Relaxed structures: TiIrZn2

In TiIrZn2, one Ti atom in 8 was replaced by Nb or Ta. All runs used one cell of 32 atoms, in which the atoms and the lattice relaxed.

TiIrZn2 (F-43m), relaxed in PBEsol:
{"group": "F-43m", "cell": {"a": 6.081}, "sites": [["Ir", "4d", 0.25, 0.25, 0.75], ["Ti", "4a", 0, 0, 0], ["Zn", "4b", 0, 0, 0.5], ["Zn", "4c", 0.25, 0.25, 0.25]]}

TiIrZn2 (F-43m), relaxed in r2SCAN+SOC:
{"group": "F-43m", "cell": {"a": 6.111}, "sites": [["Ir", "4d", 0.25, 0.25, 0.75], ["Ti", "4a", 0, 0, 0], ["Zn", "4b", 0, 0, 0.5], ["Zn", "4c", 0.25, 0.25, 0.25]]}

TiIrZn2 (F-43m), relaxed in HSE06:
{"group": "F-43m", "cell": {"a": 6.125}, "sites": [["Ir", "4d", 0.25, 0.25, 0.75], ["Ti", "4a", 0, 0, 0], ["Zn", "4b", 0, 0, 0.5], ["Zn", "4c", 0.25, 0.25, 0.25]]}

TiIrZn2 (F-43m), relaxed in HISS:
{"group": "F-43m", "cell": {"a": 6.099}, "sites": [["Ir", "4d", 0.25, 0.25, 0.75], ["Ti", "4a", 0, 0, 0], ["Zn", "4b", 0, 0, 0.5], ["Zn", "4c", 0.25, 0.25, 0.25]]}

Nb substituting for Ti in TiIrZn2 (F-43m), 1 in 8, relaxed in r2SCAN:
{"group": "F-43m", "cell": {"a": 12.244}, "sites": [["Ir", "16e", 0.125, 0.125, 0.625], ["Ir", "16e", 0.1251, 0.1251, 0.1251], ["Nb", "4a", 0, 0, 0], ["Ti", "4b", 0, 0, 0.5], ["Ti", "24g", 0.0011, 0.25, 0.25], ["Zn", "4c", 0.25, 0.25, 0.25], ["Zn", "4d", 0.25, 0.25, 0.75], ["Zn", "16e", 0.1249, 0.1249, 0.3751], ["Zn", "16e", 0.1279, 0.1279, 0.8721], ["Zn", "24f", 0, 0, 0.2504]]}

Nb substituting for Ti in TiIrZn2 (F-43m), 1 in 8, relaxed in PBEsol:
{"group": "F-43m", "cell": {"a": 12.185}, "sites": [["Ir", "16e", 0.125, 0.125, 0.625], ["Ir", "16e", 0.1252, 0.1252, 0.1252], ["Nb", "4a", 0, 0, 0], ["Ti", "4b", 0, 0, 0.5], ["Ti", "24g", 0.0011, 0.25, 0.25], ["Zn", "4c", 0.25, 0.25, 0.25], ["Zn", "4d", 0.25, 0.25, 0.75], ["Zn", "16e", 0.1249, 0.1249, 0.3751], ["Zn", "16e", 0.1279, 0.1279, 0.8721], ["Zn", "24f", 0, 0, 0.2503]]}

Nb substituting for Ti in TiIrZn2 (F-43m), 1 in 8, relaxed in r2SCAN+SOC:
{"group": "F-43m", "cell": {"a": 12.243}, "sites": [["Ir", "16e", 0.125, 0.125, 0.625], ["Ir", "16e", 0.1251, 0.1251, 0.1251], ["Nb", "4a", 0, 0, 0], ["Ti", "4b", 0, 0, 0.5], ["Ti", "24g", 0.0011, 0.25, 0.25], ["Zn", "4c", 0.25, 0.25, 0.25], ["Zn", "4d", 0.25, 0.25, 0.75], ["Zn", "16e", 0.1249, 0.1249, 0.3751], ["Zn", "16e", 0.1279, 0.1279, 0.8721], ["Zn", "24f", 0, 0, 0.2504]]}

Nb substituting for Ti in TiIrZn2 (F-43m), 1 in 8, relaxed in HSE06:
{"group": "F-43m", "cell": {"a": 12.269}, "sites": [["Ir", "16e", 0.125, 0.125, 0.125], ["Ir", "16e", 0.125, 0.125, 0.625], ["Nb", "4a", 0, 0, 0], ["Ti", "4b", 0, 0, 0.5], ["Ti", "24g", 0.0012, 0.25, 0.25], ["Zn", "4c", 0.25, 0.25, 0.25], ["Zn", "4d", 0.25, 0.25, 0.75], ["Zn", "16e", 0.1248, 0.1248, 0.3752], ["Zn", "16e", 0.1278, 0.1278, 0.8722], ["Zn", "24f", 0, 0, 0.2502]]}

Nb substituting for Ti in TiIrZn2 (F-43m), 1 in 8, relaxed in HISS:
{"group": "F-43m", "cell": {"a": 12.218}, "sites": [["Ir", "16e", 0.125, 0.125, 0.625], ["Ir", "16e", 0.125, 0.125, 0.125], ["Nb", "4a", 0, 0, 0], ["Ti", "4b", 0, 0, 0.5], ["Ti", "24g", 0.0012, 0.25, 0.25], ["Zn", "4c", 0.25, 0.25, 0.25], ["Zn", "4d", 0.25, 0.25, 0.75], ["Zn", "16e", 0.1247, 0.1247, 0.3753], ["Zn", "16e", 0.1279, 0.1279, 0.8721], ["Zn", "24f", 0, 0, 0.2502]]}

Ta substituting for Ti in TiIrZn2 (F-43m), 1 in 8, relaxed in r2SCAN:
{"group": "F-43m", "cell": {"a": 12.243}, "sites": [["Ir", "16e", 0.1246, 0.1246, 0.1246], ["Ir", "16e", 0.1251, 0.1251, 0.6251], ["Ta", "4a", 0, 0, 0], ["Ti", "4b", 0, 0, 0.5], ["Ti", "24g", 0.0009, 0.25, 0.25], ["Zn", "4c", 0.25, 0.25, 0.25], ["Zn", "4d", 0.25, 0.25, 0.75], ["Zn", "16e", 0.1249, 0.1249, 0.3751], ["Zn", "16e", 0.1277, 0.1277, 0.8723], ["Zn", "24f", 0, 0, 0.2507]]}

Ta substituting for Ti in TiIrZn2 (F-43m), 1 in 8, relaxed in PBEsol:
{"group": "F-43m", "cell": {"a": 12.186}, "sites": [["Ir", "16e", 0.1247, 0.1247, 0.1247], ["Ir", "16e", 0.1251, 0.1251, 0.6251], ["Ta", "4a", 0, 0, 0], ["Ti", "4b", 0, 0, 0.5], ["Ti", "24g", 0.0009, 0.25, 0.25], ["Zn", "4c", 0.25, 0.25, 0.25], ["Zn", "4d", 0.25, 0.25, 0.75], ["Zn", "16e", 0.1249, 0.1249, 0.3751], ["Zn", "16e", 0.1278, 0.1278, 0.8722], ["Zn", "24f", 0, 0, 0.2506]]}

Ta substituting for Ti in TiIrZn2 (F-43m), 1 in 8, relaxed in r2SCAN+SOC:
{"group": "F-43m", "cell": {"a": 12.242}, "sites": [["Ir", "16e", 0.1246, 0.1246, 0.1246], ["Ir", "16e", 0.1251, 0.1251, 0.6251], ["Ta", "4a", 0, 0, 0], ["Ti", "4b", 0, 0, 0.5], ["Ti", "24g", 0.001, 0.25, 0.25], ["Zn", "4c", 0.25, 0.25, 0.25], ["Zn", "4d", 0.25, 0.25, 0.75], ["Zn", "16e", 0.1249, 0.1249, 0.3751], ["Zn", "16e", 0.1277, 0.1277, 0.8723], ["Zn", "24f", 0, 0, 0.2507]]}

Ta substituting for Ti in TiIrZn2 (F-43m), 1 in 8, relaxed in HSE06:
{"group": "F-43m", "cell": {"a": 12.27}, "sites": [["Ir", "16e", 0.1246, 0.1246, 0.1246], ["Ir", "16e", 0.1251, 0.1251, 0.6251], ["Ta", "4a", 0, 0, 0], ["Ti", "4b", 0, 0, 0.5], ["Ti", "24g", 0.001, 0.25, 0.25], ["Zn", "4c", 0.25, 0.25, 0.25], ["Zn", "4d", 0.25, 0.25, 0.75], ["Zn", "16e", 0.1248, 0.1248, 0.3752], ["Zn", "16e", 0.1279, 0.1279, 0.8721], ["Zn", "24f", 0, 0, 0.2505]]}

Ta substituting for Ti in TiIrZn2 (F-43m), 1 in 8, relaxed in HISS:
{"group": "F-43m", "cell": {"a": 12.219}, "sites": [["Ir", "16e", 0.1247, 0.1247, 0.1247], ["Ir", "16e", 0.1251, 0.1251, 0.6251], ["Ta", "4a", 0, 0, 0], ["Ti", "4b", 0, 0, 0.5], ["Ti", "24g", 0.0011, 0.25, 0.25], ["Zn", "4c", 0.25, 0.25, 0.25], ["Zn", "4d", 0.25, 0.25, 0.75], ["Zn", "16e", 0.1247, 0.1247, 0.3753], ["Zn", "16e", 0.128, 0.128, 0.872], ["Zn", "24f", 0, 0, 0.2504]]}
